Relaxed structures: Cs2CuAuCl2Br4

A uniaxial stress strained Cs2CuAuCl2Br4 along [100]. Positive strain is tensile. Indices refer to the conventional cell of the ordered crystal (I4/mmm). The atoms and the rest of the lattice relaxed, so that the only stress is the imposed one.

Cs2CuAuCl2Br4 (I4/mmm), relaxed in PBEsol (VASP):
{"group": "I4/mmm", "cell": {"a": 7.458, "c": 10.837}, "sites": [["Au", "2b", 0, 0, 0.5], ["Br", "8h", 0.2352, 0.2352, 0.5], ["Cl", "4e", 0, 0, 0.1979], ["Cs", "4d", 0, 0.5, 0.25], ["Cu", "2a", 0, 0, 0]]}

Cs2CuAuCl2Br4 (I4/mmm), -1% uniaxial strain along [100], relaxed in HSE06 (VASP):
{"group": "Immm", "cell": {"a": 7.662, "b": 7.779, "c": 11.239}, "sites": [["Au", "2c", 0, 0, 0.5], ["Br", "8n", 0.2266, 0.2238, 0.5], ["Cl", "4i", 0, 0, 0.1907], ["Cs", "4j", 0, 0.5, 0.251], ["Cu", "2a", 0, 0, 0]]}

Cs2CuAuCl2Br4 (I4/mmm), -1% uniaxial strain along [100], relaxed in PBEsol (VASP):
{"group": "Immm", "cell": {"a": 7.384, "b": 7.503, "c": 10.848}, "sites": [["Au", "2c", 0, 0, 0.5], ["Br", "8n", 0.2369, 0.2342, 0.5], ["Cl", "4i", 0, 0, 0.1979], ["Cs", "4j", 0, 0.5, 0.251], ["Cu", "2a", 0, 0, 0]]}

Cs2CuAuCl2Br4 (I4/mmm), -1% uniaxial strain along [100], relaxed in r2SCAN (VASP):
{"group": "Immm", "cell": {"a": 7.504, "b": 7.619, "c": 11.01}, "sites": [["Au", "2c", 0, 0, 0.5], ["Br", "8n", 0.2344, 0.2318, 0.5], ["Cl", "4i", 0, 0, 0.1961], ["Cs", "4j", 0, 0.5, 0.251], ["Cu", "2a", 0, 0, 0]]}

Cs2CuAuCl2Br4 (I4/mmm), -2% uniaxial strain along [100], relaxed in HSE06 (VASP):
{"group": "Immm", "cell": {"a": 7.585, "b": 7.833, "c": 11.233}, "sites": [["Au", "2c", 0, 0, 0.5], ["Br", "8n", 0.2286, 0.2224, 0.5], ["Cl", "4i", 0, 0, 0.1909], ["Cs", "4j", 0, 0.5, 0.2522], ["Cu", "2a", 0, 0, 0]]}

Cs2CuAuCl2Br4 (I4/mmm), -2% uniaxial strain along [100], relaxed in PBEsol (VASP):
{"group": "Immm", "cell": {"a": 7.31, "b": 7.55, "c": 10.86}, "sites": [["Au", "2c", 0, 0, 0.5], ["Br", "8n", 0.2386, 0.2333, 0.5], ["Cl", "4i", 0, 0, 0.1978], ["Cs", "4j", 0, 0.5, 0.252], ["Cu", "2a", 0, 0, 0]]}

Cs2CuAuCl2Br4 (I4/mmm), -2% uniaxial strain along [100], relaxed in r2SCAN (VASP):
{"group": "Immm", "cell": {"a": 7.429, "b": 7.66, "c": 11.025}, "sites": [["Au", "2c", 0, 0, 0.5], ["Br", "8n", 0.2361, 0.231, 0.5], ["Cl", "4i", 0, 0, 0.196], ["Cs", "4j", 0, 0.5, 0.2519], ["Cu", "2a", 0, 0, 0]]}

Cs2CuAuCl2Br4 (I4/mmm), -3% uniaxial strain along [100], relaxed in HSE06 (VASP):
{"group": "Immm", "cell": {"a": 7.507, "b": 7.899, "c": 11.25}, "sites": [["Au", "2c", 0, 0, 0.5], ["Br", "8n", 0.2305, 0.2209, 0.5], ["Cl", "4i", 0, 0, 0.1906], ["Cs", "4j", 0, 0.5, 0.2533], ["Cu", "2a", 0, 0, 0]]}

Cs2CuAuCl2Br4 (I4/mmm), -3% uniaxial strain along [100], relaxed in PBEsol (VASP):
{"group": "Immm", "cell": {"a": 7.235, "b": 7.599, "c": 10.872}, "sites": [["Au", "2c", 0, 0, 0.5], ["Br", "8n", 0.2403, 0.2323, 0.5], ["Cl", "4i", 0, 0, 0.1978], ["Cs", "4j", 0, 0.5, 0.253], ["Cu", "2a", 0, 0, 0]]}

Cs2CuAuCl2Br4 (I4/mmm), -3% uniaxial strain along [100], relaxed in r2SCAN (VASP):
{"group": "Immm", "cell": {"a": 7.353, "b": 7.705, "c": 11.038}, "sites": [["Au", "2c", 0, 0, 0.5], ["Br", "8n", 0.2379, 0.2301, 0.5], ["Cl", "4i", 0, 0, 0.196], ["Cs", "4j", 0, 0.5, 0.2529], ["Cu", "2a", 0, 0, 0]]}

Cs2CuAuCl2Br4 (I4/mmm), -3% uniaxial strain along [100], other dimensions held, relaxed in HSE06 (VASP):
{"group": "Immm", "cell": {"a": 7.507, "b": 7.74, "c": 11.213}, "sites": [["Au", "2c", 0, 0, 0.5], ["Br", "8n", 0.2307, 0.2251, 0.5], ["Cl", "4i", 0, 0, 0.1919], ["Cs", "4j", 0, 0.5, 0.2521], ["Cu", "2a", 0, 0, 0]]}

Cs2CuAuCl2Br4 (I4/mmm), -3% uniaxial strain along [100], other dimensions held, relaxed in PBEsol (VASP):
{"group": "Immm", "cell": {"a": 7.235, "b": 7.459, "c": 10.838}, "sites": [["Au", "2c", 0, 0, 0.5], ["Br", "8n", 0.2405, 0.2357, 0.5], ["Cl", "4i", 0, 0, 0.1993], ["Cs", "4j", 0, 0.5, 0.2519], ["Cu", "2a", 0, 0, 0]]}

Cs2CuAuCl2Br4 (I4/mmm), -3% uniaxial strain along [100], other dimensions held, relaxed in r2SCAN (VASP):
{"group": "Immm", "cell": {"a": 7.353, "b": 7.58, "c": 10.994}, "sites": [["Au", "2c", 0, 0, 0.5], ["Br", "8n", 0.2381, 0.2332, 0.5], ["Cl", "4i", 0, 0, 0.1975], ["Cs", "4j", 0, 0.5, 0.2519], ["Cu", "2a", 0, 0, 0]]}
